Relaxed structures: AgZn

In AgZn, a fraction x of the Ag atoms was replaced by Pd. Every composition used one cell of 8 atoms with 4 of these sites, and the atoms and the lattice relaxed.

AgPdZn2 (P2/m), relaxed in PBEsol (GPAW):
{"group": "P2/m", "cell": {"a": 4.469, "b": 2.878, "c": 4.891, "beta": 110.91}, "sites": [["Ag", "1f", 0, 0.5, 0.5], ["Pd", "1a", 0, 0, 0], ["Zn", "1e", 0.5, 0.5, 0], ["Zn", "1g", 0.5, 0, 0.5]]}

PdZn (R-3m), relaxed in PBEsol (GPAW):
{"group": "R-3m", "cell": {"a": 2.861, "c": 11.988}, "sites": [["Pd", "3a", 0, 0, 0], ["Zn", "3b", 0, 0, 0.5]]}
